Relaxed structures: PbS2

In PbS2, one S atom in 16 was replaced by P, As or Br. All runs used one cell of 24 atoms, in which the atoms and the lattice relaxed.

P substituting for S in PbS2 (I4/mcm), 1 in 16, relaxed in PBEsol (GPAW):
{"group": "Imm2", "cell": {"a": 8.493, "b": 14.979, "c": 8.605}, "sites": [["P", "2b", 0, 0.5, 0.3682], ["Pb", "8e", 0.2417, 0.3776, 0.2546], ["Pb", "8e", 0.2485, 0.3738, 0.7514], ["S", "2a", 0, 0, 0.3846], ["S", "2a", 0, 0, 0.6254], ["S", "2b", 0, 0.5, 0.613], ["S", "4c", 0.1222, 0.5, 0.9942], ["S", "4c", 0.1225, 0, 0.0041], ["S", "4d", 0, 0.2498, 0.8799], ["S", "4d", 0, 0.2502, 0.1208], ["S", "8e", 0.1223, 0.2522, 0.4967]]}

As substituting for S in PbS2 (I4/mcm), 1 in 16, relaxed in PBEsol (GPAW):
{"group": "Imm2", "cell": {"a": 8.514, "b": 15.011, "c": 8.627}, "sites": [["As", "2b", 0, 0.5, 0.3649], ["Pb", "8e", 0.2467, 0.3754, 0.2521], ["Pb", "8e", 0.2481, 0.3747, 0.7508], ["S", "2a", 0, 0, 0.3834], ["S", "2a", 0, 0, 0.6237], ["S", "2b", 0, 0.5, 0.6251], ["S", "4c", 0.1221, 0.5, 0.9969], ["S", "4c", 0.1225, 0, 0.0029], ["S", "4d", 0, 0.2504, 0.1213], ["S", "4d", 0, 0.251, 0.881], ["S", "8e", 0.122, 0.2531, 0.4968]]}

Br substituting for S in PbS2 (I4/mcm), 1 in 16, relaxed in PBEsol (GPAW):
{"group": "Imm2", "cell": {"a": 8.534, "b": 14.888, "c": 8.81}, "sites": [["Br", "2a", 0, 0, 0.6364], ["Pb", "8e", 0.2436, 0.3715, 0.2611], ["Pb", "8e", 0.2447, 0.1225, 0.2522], ["S", "2a", 0, 0, 0.3201], ["S", "2b", 0, 0.5, 0.389], ["S", "2b", 0, 0.5, 0.6253], ["S", "4c", 0.1221, 0, 0.9877], ["S", "4c", 0.1224, 0.5, 0.0042], ["S", "4d", 0, 0.2451, 0.1184], ["S", "4d", 0, 0.2461, 0.8822], ["S", "8e", 0.1218, 0.2472, 0.4977]]}
